Relaxed structures: Co4Pd

In Co4Pd, a fraction x of the Pd atoms was replaced by Ag. Every composition used one cell of 10 atoms with 2 of these sites, and the atoms and the lattice relaxed.

Co4Pd (C2/m), spin-polarized, relaxed in PBEsol:
{"group": "C2/m", "cell": {"a": 4.317, "b": 12.815, "c": 2.546, "beta": 126.13}, "sites": [["Co", "4g", 0, 0.1122, 0], ["Co", "4g", 0, 0.2974, 0], ["Pd", "2b", 0, 0.5, 0]]}

Co4Pd (started in C2/m), spin-polarized, relaxed in r2SCAN:
{"group": "Immm", "cell": {"a": 2.613, "b": 3.442, "c": 13.083}, "sites": [["Co", "4i", 0, 0, 0.113], ["Co", "4i", 0, 0, 0.2975], ["Pd", "2c", 0, 0, 0.5]]}

Co8AgPd (C2/m), spin-polarized, relaxed in r2SCAN:
{"group": "C2/m", "cell": {"a": 4.292, "b": 13.408, "c": 4.292, "beta": 103.59}, "sites": [["Ag", "2c", 0, 0, 0.5], ["Co", "4g", 0, 0.117, 0], ["Co", "4g", 0, 0.2983, 0], ["Co", "4h", 0, 0.2034, 0.5], ["Co", "4h", 0, 0.3832, 0.5], ["Pd", "2b", 0, 0.5, 0]]}

Co4Ag (Immm), spin-polarized, relaxed in PBEsol:
{"group": "Immm", "cell": {"a": 2.572, "b": 3.433, "c": 13.333}, "sites": [["Ag", "2c", 0, 0, 0.5], ["Co", "4i", 0, 0, 0.1194], ["Co", "4i", 0, 0, 0.2977]]}
